Crystal record: ZrSn2S3Se3 (R3)

This crystal was built from TiSn2S3Se3 (R3; itself made from SnS2 by substitution) by replacing Ti by Zr.

Method
We optimised the atoms and lattice with plane-wave r2SCAN+D3(BJ) in our DFT code, keeping the symmetry. For comparison we relaxed it with the hybrid HSE06+D3(BJ) (our DFT code) and rVV10 (our DFT code).

Computing times, on virtual CPUs of a shared AMD EPYC server
Method | k-points | One run
r2SCAN+D3(BJ) (our DFT code) | 6×6×6 | 2.6 min on 1 CPU
rVV10 (our DFT code) | 6×6×6 | 72 s on 1 CPU
r2SCAN (VASP) | 6×6×6 | not given
OFR2 (VASP) | 6×6×6 | not given
HISS (our DFT code) | 3×3×3 | 2.7 min on 1 CPU
HSE06+D3(BJ) (our DFT code) | 6×6×6 | 2.6 min on 8 CPUs
One run is the wall time to compute the 9-atom cell from scratch, at fixed geometry with those k-points, plus any analysis of its bands, orbitals and charges, which differs between methods.

The formation energy's elemental references include the S8 molecule. HSE06+D3(BJ) (our DFT code): In tests on layered crystals, this functional made a layer's own lattice about 1% too small, and put the layers about 3% too close.

Structure
The crystal is trigonal (R3). Its primitive cell in POSCAR format:
ZrSn2S3Se3
1.0
3.2543 1.8788 6.1157
-3.2543 1.8788 6.1157
0 -3.7577 6.1157
S Zr Se Sn
3 1 3 2
Direct
0.2542 0.9041 0.6025
0.9041 0.6025 0.2542
0.6025 0.2542 0.9041
0.3125 0.3125 0.3125
0.7338 0.1007 0.4161
0.4161 0.7338 0.1007
0.1007 0.4161 0.7338
0.0044 0.0044 0.0044
0.6717 0.6717 0.6717

Zr has 3 S at 2.52 and 3 Se at 2.81 Å; Sn has 3 S at 2.63 and 3 Se at 2.65 Å.

Stability
At 0 K, r2SCAN+D3(BJ) finds no imaginary vibration at the zone centre.

Properties
Property | r2SCAN+D3(BJ) | HSE06+D3(BJ) | rVV10
Band gap (eV) | 0.68 | 1.06 | 0.30
Formation energy (eV/atom) | −0.857 | −0.853 | −0.709
Volume per atom (Å³) | 24.93 | 23.41 | 25.59
Harmonic-mean electron mass (m_e) | 0.540 | 0.499 | n/a
Harmonic-mean hole mass (m_e) | 0.46 | 0.61 | 0.72
Highest TO phonon at Γ (cm⁻¹) | 321 | n/a | 305

In r2SCAN+D3(BJ) the gap is indirect; the valence edge is mainly Se p; the conduction edge is mainly Zr d and Sn s. The hybrid HISS in our DFT code disagrees on the band gap, giving 1.38 eV.